Relaxed structures: ZnSiAsSb

The outermost plane of As on both faces of a (11-20) film of ZnSiAsSb was replaced by P or Bi. The film has 16 atoms in its cell. They relaxed, at the in-plane lattice that an earlier step gave it.

A (11-20) film of ZnSiAsSb, about 8 Å thick (on the ordered crystal's own axes), relaxed in PBEsol (VASP):
16
Lattice="7.0863 -0.0005 0 -2.3713 6.6931 0 0 0 19.149" pbc="T T F"
As 1.166 4.208 6.129
Sb 5.98 0.807 6.33
Si -0.722 3.276 6.944
Zn 1.247 6.447 7.082
Zn 1.903 3.36 8.388
Si 0.096 0.142 8.518
Sb 4.552 4.22 8.528
As 2.279 0.965 8.654
As 1.094 4.311 10.495
Sb 5.738 0.874 10.621
Si -1.089 3.488 10.631
Zn 3.089 0.014 10.761
Zn 2.433 3.1 12.067
Si -1.907 6.622 12.205
Sb 4.794 4.154 12.819
As 2.352 0.861 13.021

A (11-20) film of ZnSiAsSb, about 8 Å thick (on the ordered crystal's own axes), with P for the outermost As, relaxed in PBEsol (VASP):
16
Lattice="7.0863 -0.0005 0 -2.3713 6.6931 0 0 0 19.8925" pbc="T T F"
P 1.117 4.2 6.645
Sb 5.977 0.816 6.716
Si -0.706 3.295 7.334
Zn 1.242 6.392 7.466
Zn 1.917 3.359 8.755
Si 0.108 0.158 8.897
Sb 4.552 4.241 8.896
As 2.296 0.963 9.02
As 1.11 4.31 10.873
Sb 5.738 0.894 10.996
Si -1.077 3.504 10.995
Zn 3.102 0.013 11.138
Zn 2.427 3.045 12.426
Si -1.892 6.641 12.558
P 2.303 0.854 13.248
Sb 4.791 4.163 13.176

A (11-20) film of ZnSiAsSb, about 8 Å thick (on the ordered crystal's own axes), with Bi for the outermost As, relaxed in PBEsol (VASP):
16
Lattice="7.0863 -0.0005 0 -2.3713 6.6931 0 0 0 19.8925" pbc="T T F"
Bi 1.286 4.268 6.122
Sb 6.001 0.785 6.695
Si -0.713 3.238 7.296
Zn 1.248 6.597 7.444
Zn 1.844 3.344 8.729
Si 0.06 0.081 8.892
Sb 4.546 4.152 8.892
As 2.231 0.959 9.067
As 1.045 4.305 10.826
Sb 5.732 0.806 11
Si -1.125 3.427 11.001
Zn 0.659 6.691 11.163
Zn 2.434 3.251 12.448
Si -1.899 6.584 12.596
Sb 4.815 4.131 13.198
Bi 2.472 0.922 13.77
